Relaxed structures: HgZnSe2

Films of HgZnSe2 with (010) faces were cut to different thicknesses. Each has the bulk's composition, and bare surfaces. Indices refer to the conventional cell of the ordered crystal (Cm). On the cubic axes of the simpler crystal in which Zn and Hg aren't told apart, (010) is of the type {110}. The in-plane lattice was held at the bulk's, and all atoms relaxed.

HgZnSe2 (Cm), relaxed in HSE06:
{"group": "Cm", "cell": {"a": 13.893, "b": 4.181, "c": 7.292, "beta": 99.68}, "sites": [["Hg", "2a", 0.243, 0, 0.7321], ["Hg", "2a", 0.4993, 0.5, 0.9992], ["Se", "2a", 0.1726, 0.5, 0.5269], ["Se", "2a", 0.1939, 0, 0.0696], ["Se", "2a", 0.4289, 0.5, 0.317], ["Se", "2a", 0.4372, 0, 0.7868], ["Zn", "2a", 0.248, 0.5, 0.2424], ["Zn", "2a", 0.4922, 0, 0.4827]]}

The (010) surface of HgZnSe2 (Cm), 4.1 Å film, relaxed in HSE06:
16
Lattice="7.2913 -0.0094 0 -2.3184 13.6982 0 0 0 15.0666" pbc="T T F"
Se 1.592 0.914 6.189
Se 6.253 4.382 6.201
Se 3.842 7.993 6.415
Se 1.667 11.381 6.408
Hg 1.177 3.343 7.073
Hg 6.005 6.772 7.228
Zn 1.252 13.641 7.173
Zn 3.593 10.222 7.313
Zn 4.752 3.373 7.754
Hg 4.846 13.621 7.838
Zn 2.411 6.792 7.893
Hg 0.018 10.193 7.993
Se 5.001 1.144 8.652
Se 2.826 4.532 8.659
Se 0.433 7.764 8.878
Se 5.094 11.231 8.866

The (010) surface of HgZnSe2 (Cm), 4.1 Å film, relaxed in PBEsol:
16
Lattice="7.2323 0 0 -2.2821 13.5688 0 0 0 15.0666" pbc="T T F"
Se 1.593 0.896 6.176
Se 6.205 4.348 6.202
Se 3.81 7.935 6.415
Se 1.673 11.283 6.399
Hg 1.177 3.304 7.085
Hg 5.958 6.721 7.249
Zn 1.264 13.516 7.182
Zn 3.571 10.139 7.326
Zn 4.712 3.354 7.74
Hg 4.817 13.505 7.818
Zn 2.405 6.731 7.885
Hg 0.036 10.089 7.982
Se 4.951 1.15 8.652
Se 2.814 4.498 8.667
Se 0.452 7.681 8.891
Se 5.064 11.132 8.865

The (010) surface of HgZnSe2 (Cm), 4.1 Å film, relaxed in r2SCAN:
16
Lattice="7.2912 0.0047 0 -2.2918 13.6522 0 0 0 15.0666" pbc="T T F"
Se 1.614 0.904 6.176
Se 6.249 4.371 6.201
Se 3.845 7.986 6.423
Se 1.703 11.36 6.408
Hg 1.183 3.332 7.086
Zn 1.282 13.602 7.178
Hg 6.015 6.766 7.25
Zn 3.605 10.2 7.324
Zn 4.751 3.374 7.743
Hg 4.869 13.592 7.816
Zn 2.428 6.776 7.888
Hg 0.037 10.159 7.981
Se 4.991 1.159 8.644
Se 2.849 4.534 8.659
Se 0.468 7.73 8.89
Se 5.103 11.197 8.866

The (010) surface of HgZnSe2 (Cm), 6.2 Å film, relaxed in HSE06:
24
Lattice="7.2913 -0.0094 0 -2.3184 13.6982 0 0 0 17.1332" pbc="T T F"
Se 1.52 0.833 6.254
Se 1.543 11.337 6.279
Se 6.094 4.208 6.382
Se 3.582 7.891 6.402
Hg 5.837 6.737 6.849
Hg 1.183 3.328 6.865
Zn 3.57 10.233 6.939
Zn 1.33 13.639 6.928
Hg 0.376 0.154 8.567
Se 5.056 1.044 8.567
Zn 5.105 3.574 8.567
Se 2.795 4.558 8.567
Zn 2.66 7.087 8.567
Se 0.286 7.8 8.567
Hg 0.47 10.472 8.567
Se 5.102 11.158 8.567
Zn 3.57 10.233 10.194
Zn 1.33 13.639 10.205
Hg 1.183 3.328 10.268
Hg 5.837 6.737 10.284
Se 3.582 7.891 10.731
Se 6.094 4.208 10.751
Se 1.52 0.833 10.88
Se 1.543 11.337 10.855

The (010) surface of HgZnSe2 (Cm), 6.2 Å film, relaxed in PBEsol:
24
Lattice="7.2323 0 0 -2.2821 13.5688 0 0 0 17.1332" pbc="T T F"
Se 1.522 0.814 6.256
Se 1.549 11.243 6.279
Se 6.035 4.16 6.396
Se 3.535 7.831 6.415
Hg 1.176 3.289 6.915
Hg 5.775 6.674 6.9
Zn 3.537 10.142 6.996
Zn 1.336 13.51 6.979
Hg 0.395 0.163 8.567
Se 5.033 1.053 8.567
Zn 5.079 3.555 8.567
Se 2.8 4.539 8.567
Zn 2.659 7.038 8.567
Se 0.304 7.733 8.567
Hg 0.511 10.388 8.567
Se 5.092 11.061 8.567
Zn 3.537 10.142 10.138
Hg 1.176 3.289 10.218
Hg 5.775 6.674 10.233
Zn 1.336 13.51 10.154
Se 6.035 4.16 10.737
Se 3.535 7.831 10.719
Se 1.522 0.814 10.877
Se 1.549 11.243 10.855

The (010) surface of HgZnSe2 (Cm), 6.2 Å film, relaxed in r2SCAN:
24
Lattice="7.2912 0.0047 0 -2.2918 13.6522 0 0 0 17.1332" pbc="T T F"
Se 1.544 0.823 6.245
Se 1.581 11.321 6.27
Se 6.089 4.186 6.394
Se 3.57 7.89 6.412
Hg 1.191 3.318 6.894
Hg 5.819 6.718 6.874
Zn 3.577 10.213 6.971
Zn 1.359 13.598 6.955
Hg 0.404 0.16 8.567
Se 5.059 1.051 8.567
Zn 5.112 3.566 8.567
Se 2.826 4.572 8.567
Zn 2.669 7.084 8.567
Se 0.305 7.772 8.567
Hg 0.521 10.446 8.567
Se 5.123 11.123 8.567
Hg 1.191 3.318 10.239
Zn 3.577 10.213 10.162
Zn 1.359 13.598 10.179
Hg 5.819 6.718 10.259
Se 6.089 4.186 10.74
Se 3.57 7.89 10.721
Se 1.544 0.823 10.889
Se 1.581 11.321 10.863

The (010) surface of HgZnSe2 (Cm), 8.3 Å film, relaxed in HSE06:
32
Lattice="7.2913 -0.0094 0 -2.3184 13.6982 0 0 0 19.1998" pbc="T T F"
Se 1.504 0.869 6.179
Se 1.605 11.373 6.231
Se 6.104 4.205 6.319
Se 3.661 7.893 6.363
Hg 1.159 3.336 6.991
Hg 5.882 6.704 6.977
Zn 1.227 13.62 7.032
Zn 3.542 10.189 7.066
Hg 0.103 0.093 8.234
Hg 0.284 10.358 8.234
Zn 5.017 3.529 8.393
Zn 2.658 6.996 8.398
Se 2.756 4.52 8.646
Se 4.928 1.033 8.663
Se 0.313 7.753 8.651
Se 5.045 11.139 8.685
Se 1.472 0.903 10.549
Se 6.204 4.29 10.515
Se 3.769 7.882 10.537
Se 1.597 11.369 10.554
Zn 3.817 0.147 10.802
Zn 3.857 10.378 10.807
Hg 1.443 3.509 10.966
Hg -1.057 6.942 10.966
Zn 4.701 3.34 12.134
Zn 2.387 6.771 12.167
Hg 0 10.185 12.209
Hg 4.723 13.553 12.223
Se 4.82 1.044 12.837
Se 4.945 11.055 12.88
Se 2.764 4.524 12.969
Se 0.345 7.718 13.021

The (010) surface of HgZnSe2 (Cm), 8.3 Å film, relaxed in PBEsol:
32
Lattice="7.2323 0 0 -2.2821 13.5688 0 0 0 19.1998" pbc="T T F"
Se 1.5 0.843 6.197
Se 1.612 11.275 6.245
Se 6.046 4.162 6.348
Se 3.621 7.833 6.386
Hg 1.145 3.282 7.043
Hg 5.824 6.646 7.037
Zn 3.508 10.099 7.122
Zn 1.229 13.483 7.085
Hg 0.11 0.099 8.265
Hg 0.321 10.284 8.274
Zn 4.987 3.506 8.412
Zn 2.659 6.947 8.414
Se 4.885 1.039 8.683
Se 2.751 4.496 8.658
Se 0.334 7.682 8.669
Se 5.02 11.037 8.706
Se 1.476 0.898 10.531
Se 6.161 4.253 10.494
Se 3.744 7.823 10.516
Se 1.61 11.28 10.542
Zn 3.8 0.162 10.785
Zn 3.846 10.29 10.788
Hg 1.462 3.5 10.926
Hg -1.031 6.883 10.935
Zn 4.649 3.315 12.078
Zn 2.37 6.699 12.115
Hg 0.004 10.067 12.157
Hg 4.683 13.43 12.162
Se 4.762 1.048 12.814
Se 4.905 10.946 12.852
Se 2.753 4.491 12.955
Se 0.359 7.627 13.003

The (010) surface of HgZnSe2 (Cm), 8.3 Å film, relaxed in r2SCAN:
32
Lattice="7.2912 0.0047 0 -2.2918 13.6522 0 0 0 19.1998" pbc="T T F"
Se 1.53 0.869 6.17
Se 1.658 11.363 6.227
Se 6.101 4.185 6.339
Se 3.66 7.887 6.384
Hg 1.165 3.33 7.043
Hg 5.879 6.687 7.028
Zn 3.553 10.165 7.102
Zn 1.248 13.579 7.059
Hg 0.085 0.092 8.195
Hg 0.312 10.315 8.199
Zn 5.02 3.529 8.401
Zn 2.673 6.984 8.405
Se 4.916 1.047 8.67
Se 2.783 4.528 8.671
Se 0.34 7.721 8.679
Se 5.066 11.105 8.695
Se 1.486 0.894 10.521
Se 6.212 4.279 10.505
Se 3.77 7.873 10.53
Se 1.637 11.354 10.529
Zn 3.819 0.158 10.795
Zn 3.874 10.355 10.799
Hg 1.458 3.489 11.001
Hg -1.061 6.918 11.005
Zn 4.699 3.338 12.097
Zn 2.394 6.753 12.14
Hg 0.019 10.156 12.157
Hg 4.733 13.513 12.172
Se 4.806 1.061 12.815
Se 4.955 11.011 12.861
Se 2.804 4.537 12.973
Se 0.384 7.695 13.03

The (010) surface of HgZnSe2 (Cm), 10.3 Å film, relaxed in HSE06:
40
Lattice="7.2913 -0.0094 0 -2.3184 13.6982 0 0 0 21.2664" pbc="T T F"
Se 1.487 0.818 6.192
Se 1.552 11.346 6.226
Se 6.061 4.151 6.367
Se 3.571 7.876 6.389
Hg 1.142 3.287 6.91
Hg 5.785 6.661 6.873
Zn 3.515 10.196 7.007
Zn 1.248 13.608 6.987
Hg 0.198 0.099 8.374
Hg 0.333 10.414 8.364
Zn 5.04 3.513 8.509
Se 2.764 4.531 8.527
Zn 2.625 7.026 8.494
Se 0.266 7.758 8.499
Se 4.965 1.015 8.607
Se 5.036 11.124 8.612
Zn 3.848 0.11 10.633
Se 1.488 0.884 10.633
Hg 1.431 3.547 10.633
Se 6.141 4.261 10.633
Hg -1.119 6.97 10.633
Se 3.661 7.869 10.633
Zn 3.821 10.368 10.633
Se 1.538 11.329 10.633
Se 4.965 1.015 12.66
Se 2.764 4.531 12.739
Se 5.036 11.124 12.654
Zn 5.04 3.513 12.757
Zn 2.625 7.026 12.772
Se 0.266 7.758 12.767
Hg 0.198 0.099 12.893
Hg 0.333 10.414 12.902
Zn 3.515 10.196 14.26
Zn 1.248 13.608 14.279
Hg 1.142 3.287 14.356
Hg 5.785 6.661 14.393
Se 6.061 4.151 14.899
Se 3.571 7.876 14.877
Se 1.552 11.346 15.04
Se 1.487 0.818 15.074

The (010) surface of HgZnSe2 (Cm), 10.3 Å film, relaxed in PBEsol:
40
Lattice="7.2323 0 0 -2.2821 13.5688 0 0 0 21.2664" pbc="T T F"
Se 1.488 0.802 6.218
Se 1.561 11.253 6.248
Se 6.005 4.102 6.411
Se 3.526 7.817 6.428
Hg 5.72 6.597 6.949
Hg 1.135 3.245 6.989
Zn 3.479 10.107 7.081
Zn 1.249 13.476 7.054
Hg 0.205 0.101 8.396
Hg 0.364 10.323 8.386
Zn 5.006 3.487 8.536
Zn 2.619 6.974 8.52
Se 0.282 7.684 8.523
Se 4.928 1.019 8.635
Se 2.764 4.51 8.556
Se 5.018 11.023 8.641
Zn 3.828 0.119 10.633
Se 1.492 0.871 10.633
Hg 1.423 3.518 10.633
Se 6.088 4.22 10.633
Hg -1.115 6.901 10.633
Se 3.626 7.812 10.633
Zn 3.809 10.279 10.633
Se 1.555 11.238 10.633
Se 4.928 1.019 12.631
Se 5.018 11.023 12.625
Zn 5.006 3.487 12.731
Se 2.764 4.51 12.71
Zn 2.619 6.974 12.746
Se 0.282 7.684 12.743
Hg 0.205 0.101 12.871
Hg 0.364 10.323 12.881
Zn 3.479 10.107 14.185
Zn 1.249 13.476 14.212
Hg 1.135 3.245 14.278
Hg 5.72 6.597 14.317
Se 3.526 7.817 14.839
Se 6.005 4.102 14.856
Se 1.488 0.802 15.048
Se 1.561 11.253 15.019

The (010) surface of HgZnSe2 (Cm), 10.3 Å film, relaxed in r2SCAN:
40
Lattice="7.2912 0.0047 0 -2.2918 13.6522 0 0 0 21.2664" pbc="T T F"
Se 1.51 0.811 6.193
Se 1.599 11.334 6.228
Se 6.061 4.121 6.394
Se 3.562 7.876 6.413
Hg 5.761 6.631 6.906
Hg 1.158 3.274 6.963
Zn 3.524 10.177 7.049
Zn 1.272 13.567 7.021
Hg 0.201 0.099 8.37
Hg 0.373 10.382 8.361
Zn 5.047 3.506 8.527
Se 2.797 4.545 8.543
Zn 2.636 7.022 8.508
Se 0.286 7.724 8.5
Se 4.956 1.024 8.621
Se 5.057 11.086 8.628
Zn 3.851 0.12 10.633
Se 1.504 0.875 10.633
Hg 1.434 3.541 10.633
Se 6.137 4.251 10.633
Hg -1.122 6.96 10.633
Se 3.653 7.867 10.633
Zn 3.839 10.349 10.633
Se 1.574 11.311 10.633
Se 4.956 1.024 12.645
Se 5.057 11.086 12.639
Zn 5.047 3.506 12.74
Se 2.797 4.545 12.724
Zn 2.636 7.022 12.758
Se 0.286 7.724 12.766
Hg 0.201 0.099 12.896
Hg 0.373 10.382 12.905
Zn 3.524 10.177 14.218
Zn 1.272 13.567 14.245
Hg 1.158 3.274 14.304
Hg 5.761 6.631 14.36
Se 6.061 4.121 14.872
Se 3.562 7.876 14.853
Se 1.599 11.334 15.039
Se 1.51 0.811 15.073
